Tetragonal HfV2GeO8 from first principles

This crystal was modelled from HfZr2TiO8 (P-4m2; itself made from HfO2 by substitution) by replacing Ti by Ge, then replacing Zr by V.

We optimised the atoms and lattice with plane-wave PBEsol in VASP, keeping the symmetry. For comparison we relaxed it with the machine-learned potential SevenNet-l3i5.

Computing times, on virtual CPUs of a shared server
Method | k-points | One run
PBEsol (VASP) | 9×9×3 | 4 min on 4 CPUs
SevenNet-l3i5 | n/a | 1.3 s on 1 CPU
One run is the wall time to compute the 12-atom cell from scratch, at fixed geometry with those k-points, plus any analysis of its bands, orbitals and charges, which differs between methods.

A machine-learned potential finds that this structure, once disturbed, distorts and gains at least 162 meV per atom. The density of states is a broadened average over interpolated bands, and can be 20% or more from the value at the Fermi level itself. PBEsol often misses the gap of magnetic compounds like this one. The spins were started parallel, and another order may lie lower.

The crystal is tetragonal (P-4m2). Its primitive cell in fractional coordinates:
a, b, c = 3.358, 3.358, 10.355 Å; α, β, γ = 90°, 90°, 90°
O 0 0.5 0.3336
O 0.5 0 0.4168
O 0.5 0 0.1687
O 0 0.5 0.0984
O 0 0.5 0.8313
O 0.5 0 0.9016
O 0.5 0 0.6664
O 0 0.5 0.5832
Ge 0 0 0.5
V 0.5 0.5 0.2521
V 0.5 0.5 0.7479
Hf 0 0 0

At 0 K, SevenNet-l3i5 finds it unstable, with imaginary vibration at the zone centre (down to 88i cm⁻¹).

Property | PBEsol | SevenNet-l3i5
Formation energy (eV/atom) | −2.352 | n/a
Spin moment per atom (μB) | 0.17 | n/a
Volume per atom (Å³) | 9.73 | 10.40
Density of states within 0.4 eV of E_F (states/eV per atom) | 0.32 | n/a

It has no band gap in PBEsol, and the states at the Fermi level are mainly V d.